Relaxed structures: InS

In InS, every S atom was replaced by Se or Te. Each began in the structure of InS, and the atoms and the lattice relaxed within its symmetry.

InSe (Pnnm), relaxed in PBE (GPAW) (doubtful: it relaxed to a cell whose proportions differ from the given one's by over 8%):
{"group": "Pnnm", "cell": {"a": 4.904, "b": 11.093, "c": 4.173}, "sites": [["In", "4g", 0.1151, 0.1179, 0], ["Se", "4g", 0.0396, 0.6514, 0]]}

InTe (Immm), relaxed in PBEsol (VASP):
{"group": "Immm", "cell": {"a": 4.367, "b": 4.422, "c": 12.027}, "sites": [["In", "4i", 0, 0, 0.121], ["Te", "4i", 0, 0, 0.3633]]}

InTe (Immm), relaxed in PBE (GPAW):
{"group": "Immm", "cell": {"a": 4.427, "b": 4.512, "c": 12.222}, "sites": [["In", "4i", 0, 0, 0.1221], ["Te", "4i", 0, 0, 0.3632]]}

InSe (Pnnm), held on the lattice of InS, relaxed in PBE (GPAW) (doubtful: it relaxed to a cell whose proportions differ from the given one's by over 8%):
{"group": "Pnnm", "cell": {"a": 4.823, "b": 10.688, "c": 3.99}, "sites": [["In", "4g", 0.1306, 0.1155, 0], ["Se", "4g", 0.0044, 0.6469, 0]]}
